Crystal record: La2Fe3C6 (Cmmm)

The starting structure is that of Lu2Ni3B6 (Cmmm), with Ni replaced by Fe, B replaced by C, and Lu replaced by La.

VASP relaxed the atoms and the lattice in PBE, with PBE PAW potentials (C, Fe_pv, La), a 520 eV cutoff, Gaussian smearing of 0.1 eV and 5×5×8 k-points along the computed cell's own vectors. The spins are collinear and spin–orbit coupling is left out, so no moment has an orbital part. An atom's moment is the part within a sphere round it, so the atoms' moments needn't add up to the cell's. In a test, such moments on V to Ni lay typically 0.2 to 0.4 μB from measured ordered moments. In a test, a search of spin orders like the one below ended with antiparallel spins for three in four known antiferromagnets, and with parallel ones for seven in eight ferromagnets.

Computing times, on virtual CPUs of a shared Intel Xeon server
Method | k-points | Work | Runs | Total CPU time
PBE (VASP) | 5×5×8 | 1 cell of 11 atoms, relaxed | 8 | 5.8 h
A total includes any relaxation, mostly from another method's geometry, and further runs for band edges, spin states, other properties or references, whose cells and meshes can differ.

The atoms moved far, or the cell changed much in shape, as it relaxed. So its bonds may not be those of the starting structure. The PBE formation energy is against the pure elements, each relaxed by the same method, and has no fitted corrections. In a test on known compounds, such values lay typically 0.05 eV per atom from measured enthalpies, and over 0.18 in one case of ten.

The crystal is orthorhombic (Cmmm). Its 11-atom cell in fractional coordinates:
a, b, c = 5.89, 5.89, 3.465 Å; α, β, γ = 90°, 90°, 81.98°
C 0.6799 0.6799 0.5
C 0.3201 0.3201 0.5
C 0.6247 0.9377 0.5
C 0.3753 0.0623 0.5
C 0.9377 0.6247 0.5
C 0.0623 0.3753 0.5
Fe 0.8038 0.8038 0
Fe 0.1962 0.1962 0
Fe 0 0 0.5
La 0.3042 0.6958 0
La 0.6958 0.3042 0

Spin moments in μB, in the same order of atoms:
PBE: 0.00 0.00 −0.02 −0.02 −0.02 −0.02 0.40 0.40 1.57 −0.05 −0.05

Net spin moment of the 11-atom cell: PBE gives 2.10 μB
Formation energy: PBE gives 0.190 eV/atom
Volume: PBE gives 10.82 Å³ per atom

In PBE the state given has parallel spins, and no gap or one of under 0.1 eV. Its spins started with sizes of 3 μB on Fe. The crystal was first relaxed from a start with parallel spins, and two other patterns of signs were then tried at that geometry. The first state is the one given. The nearest other had antiparallel spins that cancel, and lay within 1 meV per atom of Fe of it, above or below. So small a difference leaves the true order open. The relaxation kept the symmetry of the atoms and their starting spins. Any distortions of under 0.02 Å were then averaged out.

As the formation energy is positive, the crystal is unstable against its elements in this method.